Crystal record: ScHfZr2 (Cmmm)

The starting structure is a calculated one from the Alexandria database (agm005587477).

How was it computed?
The geometry is from PBEsol (our DFT code, 420 eV cutoff) under symmetry constraints. Values from the machine-learned potential PET-MAD-S 1.6 follow a separate relaxation.

Computing times, on virtual CPUs of a shared AMD EPYC server
Method | k-points | One run
PBEsol (our DFT code) | 8×8×13 | 52 s on 1 CPU
r2SCAN (our DFT code) | 8×8×13 | 85 s on 1 CPU
OFR2 (VASP) | 8×8×13 | not given
HSE06 (our DFT code) | 7×7×11 | 43 s on 6 CPUs
HSE12s (our DFT code) | 7×7×11 | 53 s on 6 CPUs
PET-MAD-S 1.6 | n/a | under 1 s on 1 CPU
One run is the wall time to compute the 4-atom cell from scratch, at fixed geometry with those k-points, plus any analysis of its bands, orbitals and charges, which differs between methods.

The plasma energy is the unscreened one, from the bands' slopes on the Fermi surface, which was sampled on a fine grid of its own, and not on the k-mesh. It is not the plasmon's energy, which is shifted by transitions between bands. Among metals that have been measured, Drude fits to optical data mostly come within 10% of such values for simple and noble metals. They are up to about 40% lower for transition metals and their compounds, and lower still for strongly correlated ones. The mean over directions is a root mean square. Spin-orbit coupling can matter with Hf: in tests on metals with 5d elements, it lowered the plasma energy by 5% typically and 17% at most. The resistivity is only the part that phonons cause in a perfect, ordered crystal, by the Boltzmann equation with harmonic phonons and no thermal expansion. In tests, half of 74 compounds measured 1.1 to 2 times r2SCAN's value, or 1.2 to 2.1 times PBEsol's, in part from their defects. A quarter measured more, carbides often several times as much, and a few about a third less than was computed. Spin-orbit coupling is left out, and can matter with Hf: in tests with Ta, W, Re, Ir and Pt, leaving it out put the resistivity 4 to 36% low. With a mean free path under about 3 nm a real metal's resistivity begins to saturate. That is left out, and may be why PBEsol puts titanium's and vanadium's about 25% high. Vanadium's is 60% high in r2SCAN, which makes its coupling too strong. The mean over directions is the inverse of the mean conductivity, and is near a polycrystal's value.

Where are the atoms?
The crystal is orthorhombic (Cmmm). Its primitive cell in POSCAR format:
ScHfZr2
1.0
3.1605 -4.4585 0
3.1605 4.4585 0
0 0 3.1394
Sc Zr Hf
1 2 1
Direct
0 0 0
0 0.5 0.5
0.5 0 0.5
0.5 0.5 0

What is known of its stability?
At 0 K, PBEsol finds no imaginary vibration in a supercell of 64 atoms. In PBEsol it is unstable against its elements.

What does the calculation predict?
Formation energy (eV/atom): PBEsol gives 0.032, PET-MAD-S 1.6 gives 0.054
Volume per atom (Å³): PBEsol gives 22.12, PET-MAD-S 1.6 gives 23.45
Resistivity from phonons at 300 K (mean over directions), in μΩ cm: PBEsol gives 45.0
Drude plasma energy (mean over directions), in eV: PBEsol gives 5.19

It has no band gap in PBEsol, and the states at the Fermi level are mainly Zr d and Hf d. It has none in HSE06 or HSE12s either. r2SCAN in our DFT code disagrees on the resistivity from phonons at 300 K (mean over directions), giving 69.3 μΩ cm.